Relaxed structures: Au5Cu3Sn8

In Au5Cu3Sn8, one Sn atom in 24 (site 4 of 4) was replaced by Si or Bi. All runs used one cell of 48 atoms, in which the atoms and the lattice relaxed.

Au5Cu3Sn8 (P-3m1), relaxed in r2SCAN:
{"group": "P-3m1", "cell": {"a": 4.284, "c": 21.393}, "sites": [["Au", "1b", 0, 0, 0.5], ["Au", "2c", 0, 0, 0.1219], ["Au", "2c", 0, 0, 0.2555], ["Cu", "1a", 0, 0, 0], ["Cu", "2c", 0, 0, 0.3774], ["Sn", "2d", "1/3", "2/3", 0.0562], ["Sn", "2d", "1/3", "2/3", 0.3213], ["Sn", "2d", "1/3", "2/3", 0.5664], ["Sn", "2d", "1/3", "2/3", 0.8113]]}

Si substituting for Sn (site 4 of 4) in Au5Cu3Sn8 (P-3m1), 1 in 24, relaxed in r2SCAN:
{"group": "P31m", "cell": {"a": 7.386, "c": 21.385}, "sites": [["Au", "3c", 0, 0.3115, 0.4981], ["Au", "3c", 0, 0.332, 0.7437], ["Au", "3c", 0, 0.3322, 0.1226], ["Au", "3c", 0, 0.3331, 0.2568], ["Au", "3c", 0, 0.3333, 0.8778], ["Cu", "3c", 0, 0.3079, 0.3788], ["Cu", "3c", 0, 0.3319, 0.6212], ["Cu", "3c", 0, 0.3334, 0.0002], ["Si", "1a", 0, 0, 0.4348], ["Sn", "1a", 0, 0, 0.1906], ["Sn", "1a", 0, 0, 0.6767], ["Sn", "1a", 0, 0, 0.9439], ["Sn", "2b", "1/3", "2/3", 0.1894], ["Sn", "2b", "1/3", "2/3", 0.434], ["Sn", "2b", "1/3", "2/3", 0.6779], ["Sn", "2b", "1/3", "2/3", 0.9441], ["Sn", "3c", 0, 0.6585, 0.5649], ["Sn", "3c", 0, 0.6603, 0.3231], ["Sn", "3c", 0, 0.6666, 0.8108], ["Sn", "3c", 0, 0.6667, 0.0564]]}

Si substituting for Sn (site 4 of 4) in Au5Cu3Sn8 (P-3m1), 1 in 24, relaxed in PBEsol:
{"group": "P31m", "cell": {"a": 7.35, "c": 21.211}, "sites": [["Au", "3c", 0, 0.3097, 0.4981], ["Au", "3c", 0, 0.3319, 0.7439], ["Au", "3c", 0, 0.3324, 0.1227], ["Au", "3c", 0, 0.3326, 0.2565], ["Au", "3c", 0, 0.3332, 0.8777], ["Cu", "3c", 0, 0.309, 0.3786], ["Cu", "3c", 0, 0.3314, 0.6213], ["Cu", "3c", 0, 0.3334, 0.0002], ["Si", "1a", 0, 0, 0.4346], ["Sn", "1a", 0, 0, 0.1903], ["Sn", "1a", 0, 0, 0.6768], ["Sn", "1a", 0, 0, 0.9436], ["Sn", "2b", "1/3", "2/3", 0.1893], ["Sn", "2b", "1/3", "2/3", 0.4346], ["Sn", "2b", "1/3", "2/3", 0.6782], ["Sn", "2b", "1/3", "2/3", 0.9437], ["Sn", "3c", 0, 0.6573, 0.5647], ["Sn", "3c", 0, 0.6601, 0.3229], ["Sn", "3c", 0, 0.6665, 0.8109], ["Sn", "3c", 0, 0.6666, 0.0567]]}

Bi substituting for Sn (site 4 of 4) in Au5Cu3Sn8 (P-3m1), 1 in 24, relaxed in r2SCAN:
{"group": "P31m", "cell": {"a": 7.436, "c": 21.418}, "sites": [["Au", "3c", 0, 0.333, 0.2547], ["Au", "3c", 0, 0.3336, 0.1215], ["Au", "3c", 0, 0.3336, 0.7451], ["Au", "3c", 0, 0.3339, 0.8783], ["Au", "3c", 0, 0.3457, 0.5011], ["Bi", "1a", 0, 0, 0.4335], ["Cu", "3c", 0, 0.3331, 0.9999], ["Cu", "3c", 0, 0.3339, 0.6233], ["Cu", "3c", 0, 0.3411, 0.3767], ["Sn", "1a", 0, 0, 0.1876], ["Sn", "1a", 0, 0, 0.68], ["Sn", "1a", 0, 0, 0.9438], ["Sn", "2b", "1/3", "2/3", 0.1881], ["Sn", "2b", "1/3", "2/3", 0.433], ["Sn", "2b", "1/3", "2/3", 0.6795], ["Sn", "2b", "1/3", "2/3", 0.9442], ["Sn", "3c", 0, 0.6667, 0.0554], ["Sn", "3c", 0, 0.6668, 0.812], ["Sn", "3c", 0, 0.6683, 0.32], ["Sn", "3c", 0, 0.6708, 0.5673]]}

Bi substituting for Sn (site 4 of 4) in Au5Cu3Sn8 (P-3m1), 1 in 24, relaxed in PBEsol:
{"group": "P31m", "cell": {"a": 7.399, "c": 21.241}, "sites": [["Au", "3c", 0, 0.3333, 0.2545], ["Au", "3c", 0, 0.3334, 0.1217], ["Au", "3c", 0, 0.3337, 0.8781], ["Au", "3c", 0, 0.3338, 0.7452], ["Au", "3c", 0, 0.3457, 0.5011], ["Bi", "1a", 0, 0, 0.4344], ["Cu", "3c", 0, 0.3333, 0.9999], ["Cu", "3c", 0, 0.334, 0.6234], ["Cu", "3c", 0, 0.3409, 0.3767], ["Sn", "1a", 0, 0, 0.1879], ["Sn", "1a", 0, 0, 0.6803], ["Sn", "1a", 0, 0, 0.9437], ["Sn", "2b", "1/3", "2/3", 0.1882], ["Sn", "2b", "1/3", "2/3", 0.4332], ["Sn", "2b", "1/3", "2/3", 0.6795], ["Sn", "2b", "1/3", "2/3", 0.9439], ["Sn", "3c", 0, 0.6667, 0.0557], ["Sn", "3c", 0, 0.6667, 0.812], ["Sn", "3c", 0, 0.6684, 0.3197], ["Sn", "3c", 0, 0.6714, 0.5669]]}
